Relaxed structures: Si5C7

In Si5C7, one Si atom in 20 (site 4 of 5) was replaced by P, As or Bi. All runs used one cell of 48 atoms, in which the atoms and the lattice relaxed.

P substituting for Si (site 4 of 5) in Si5C7 (Pmm2), 1 in 20, relaxed in r2SCAN:
{"group": "Fmm2", "cell": {"a": 5.983, "b": 11.698, "c": 26.729}, "sites": [["C", "4a", 0, 0, 0.0567], ["C", "4a", 0, 0, 0.2061], ["C", "4a", 0, 0, 0.5565], ["C", "4a", 0, 0, 0.7061], ["C", "8b", 0.25, 0.25, 0.1736], ["C", "8b", 0.25, 0.25, 0.3224], ["C", "8c", 0, 0.1204, 0.4032], ["C", "8c", 0, 0.1243, 0.5903], ["C", "8c", 0, 0.1256, 0.0903], ["C", "8c", 0, 0.1265, 0.9065], ["C", "8c", 0, 0.2497, 0.5574], ["C", "8c", 0, 0.2498, 0.7065], ["C", "8d", 0.2471, 0, 0.3231], ["C", "8d", 0.2496, 0, 0.1735], ["C", "16e", 0.2489, 0.1245, 0.2896], ["P", "4a", 0, 0, 0.3638], ["Si", "4a", 0, 0, 0.8664], ["Si", "8b", 0.25, 0.25, 0.0143], ["Si", "8c", 0, 0.1243, 0.7481], ["Si", "8c", 0, 0.1247, 0.2478], ["Si", "8c", 0, 0.2497, 0.8639], ["Si", "8d", 0.2488, 0, 0.0136], ["Si", "16e", 0.2473, 0.1274, 0.4478], ["Si", "16e", 0.25, 0.1249, 0.1314]]}

P substituting for Si (site 4 of 5) in Si5C7 (Pmm2), 1 in 20, relaxed in PBEsol:
{"group": "Fmm2", "cell": {"a": 5.959, "b": 11.602, "c": 26.837}, "sites": [["C", "4a", 0, 0, 0.2945], ["C", "4a", 0, 0, 0.4425], ["C", "4a", 0, 0, 0.7945], ["C", "4a", 0, 0, 0.9427], ["C", "8b", 0.25, 0.25, 0.1783], ["C", "8b", 0.25, 0.25, 0.3258], ["C", "8c", 0, 0.1204, 0.0971], ["C", "8c", 0, 0.1243, 0.91], ["C", "8c", 0, 0.1255, 0.41], ["C", "8c", 0, 0.1266, 0.5933], ["C", "8c", 0, 0.2493, 0.9418], ["C", "8c", 0, 0.2498, 0.794], ["C", "8d", 0.2472, 0, 0.1775], ["C", "8d", 0.2496, 0, 0.326], ["C", "16e", 0.2489, 0.1244, 0.2101], ["P", "4a", 0, 0, 0.1366], ["Si", "4a", 0, 0, 0.6338], ["Si", "8b", 0.25, 0.25, 0.4853], ["Si", "8c", 0, 0.1242, 0.7519], ["Si", "8c", 0, 0.1247, 0.2522], ["Si", "8c", 0, 0.2495, 0.6364], ["Si", "8d", 0.249, 0, 0.486], ["Si", "16e", 0.2465, 0.1273, 0.0526], ["Si", "16e", 0.25, 0.1249, 0.3684]]}

As substituting for Si (site 4 of 5) in Si5C7 (Pmm2), 1 in 20, relaxed in r2SCAN:
{"group": "Fmm2", "cell": {"a": 6.006, "b": 11.742, "c": 26.809}, "sites": [["As", "4a", 0, 0, 0.1354], ["C", "4a", 0, 0, 0.2941], ["C", "4a", 0, 0, 0.4431], ["C", "4a", 0, 0, 0.7942], ["C", "4a", 0, 0, 0.9431], ["C", "8b", 0.25, 0.25, 0.1776], ["C", "8b", 0.25, 0.25, 0.3269], ["C", "8c", 0, 0.1247, 0.9095], ["C", "8c", 0, 0.1249, 0.4095], ["C", "8c", 0, 0.125, 0.5941], ["C", "8c", 0, 0.1277, 0.093], ["C", "8c", 0, 0.2497, 0.9425], ["C", "8c", 0, 0.2499, 0.2941], ["C", "8d", 0.2428, 0, 0.6792], ["C", "8d", 0.2499, 0, 0.3268], ["C", "16e", 0.2498, 0.1245, 0.7113], ["Si", "4a", 0, 0, 0.6347], ["Si", "8b", 0.25, 0.25, 0.4852], ["Si", "8c", 0, 0.1249, 0.2527], ["Si", "8c", 0, 0.125, 0.7528], ["Si", "8c", 0, 0.2485, 0.6359], ["Si", "8d", 0.2498, 0, 0.4859], ["Si", "16e", 0.2469, 0.1271, 0.5512], ["Si", "16e", 0.25, 0.1248, 0.3686]]}

As substituting for Si (site 4 of 5) in Si5C7 (Pmm2), 1 in 20, relaxed in PBEsol:
{"group": "Fmm2", "cell": {"a": 5.984, "b": 11.642, "c": 26.915}, "sites": [["As", "4a", 0, 0, 0.1356], ["C", "4a", 0, 0, 0.2947], ["C", "4a", 0, 0, 0.4423], ["C", "4a", 0, 0, 0.7947], ["C", "4a", 0, 0, 0.9423], ["C", "8b", 0.25, 0.25, 0.1783], ["C", "8b", 0.25, 0.25, 0.3263], ["C", "8c", 0, 0.1247, 0.9098], ["C", "8c", 0, 0.1249, 0.4098], ["C", "8c", 0, 0.125, 0.5941], ["C", "8c", 0, 0.1278, 0.0931], ["C", "8c", 0, 0.2496, 0.9416], ["C", "8c", 0, 0.2499, 0.2947], ["C", "8d", 0.2425, 0, 0.6799], ["C", "8d", 0.2499, 0, 0.3262], ["C", "16e", 0.2498, 0.1246, 0.711], ["Si", "4a", 0, 0, 0.635], ["Si", "8b", 0.25, 0.25, 0.4847], ["Si", "8c", 0, 0.1249, 0.2527], ["Si", "8c", 0, 0.125, 0.7528], ["Si", "8c", 0, 0.2485, 0.6362], ["Si", "8d", 0.2498, 0, 0.4855], ["Si", "16e", 0.2469, 0.1272, 0.5516], ["Si", "16e", 0.25, 0.1248, 0.3685]]}

Bi substituting for Si (site 4 of 5) in Si5C7 (Pmm2), 1 in 20, relaxed in r2SCAN:
{"group": "Fmm2", "cell": {"a": 6.061, "b": 11.876, "c": 26.929}, "sites": [["Bi", "4a", 0, 0, 0.1326], ["C", "4a", 0, 0, 0.2943], ["C", "4a", 0, 0, 0.4431], ["C", "4a", 0, 0, 0.7947], ["C", "4a", 0, 0, 0.9429], ["C", "8b", 0.25, 0.25, 0.1773], ["C", "8b", 0.25, 0.25, 0.3282], ["C", "8c", 0, 0.1205, 0.5953], ["C", "8c", 0, 0.1232, 0.4093], ["C", "8c", 0, 0.1243, 0.9091], ["C", "8c", 0, 0.1457, 0.0842], ["C", "8c", 0, 0.2457, 0.9421], ["C", "8c", 0, 0.2495, 0.2955], ["C", "8d", 0.2221, 0, 0.6847], ["C", "8d", 0.2495, 0, 0.3273], ["C", "16e", 0.2472, 0.125, 0.7133], ["Si", "4a", 0, 0, 0.638], ["Si", "8b", 0.25, 0.25, 0.4834], ["Si", "8c", 0, 0.1257, 0.2537], ["Si", "8c", 0, 0.1265, 0.7546], ["Si", "8c", 0, 0.246, 0.6348], ["Si", "8d", 0.2491, 0, 0.9853], ["Si", "16e", 0.2364, 0.129, 0.5491], ["Si", "16e", 0.2497, 0.1243, 0.3689]]}

Bi substituting for Si (site 4 of 5) in Si5C7 (Pmm2), 1 in 20, relaxed in PBEsol:
{"group": "Fmm2", "cell": {"a": 6.036, "b": 11.731, "c": 27.086}, "sites": [["Bi", "4a", 0, 0, 0.1327], ["C", "4a", 0, 0, 0.2948], ["C", "4a", 0, 0, 0.4419], ["C", "4a", 0, 0, 0.7953], ["C", "4a", 0, 0, 0.9417], ["C", "8b", 0.25, 0.25, 0.1783], ["C", "8b", 0.25, 0.25, 0.3275], ["C", "8c", 0, 0.1206, 0.5958], ["C", "8c", 0, 0.1238, 0.4095], ["C", "8c", 0, 0.1244, 0.9093], ["C", "8c", 0, 0.1462, 0.0837], ["C", "8c", 0, 0.2475, 0.9412], ["C", "8c", 0, 0.2494, 0.2962], ["C", "8d", 0.2205, 0, 0.6858], ["C", "8d", 0.2496, 0, 0.3266], ["C", "16e", 0.2471, 0.1255, 0.713], ["Si", "4a", 0, 0, 0.6387], ["Si", "8b", 0.25, 0.25, 0.4831], ["Si", "8c", 0, 0.1259, 0.2536], ["Si", "8c", 0, 0.1265, 0.7547], ["Si", "8c", 0, 0.2469, 0.6353], ["Si", "8d", 0.2497, 0, 0.9844], ["Si", "16e", 0.2348, 0.1278, 0.5496], ["Si", "16e", 0.2498, 0.1244, 0.3686]]}
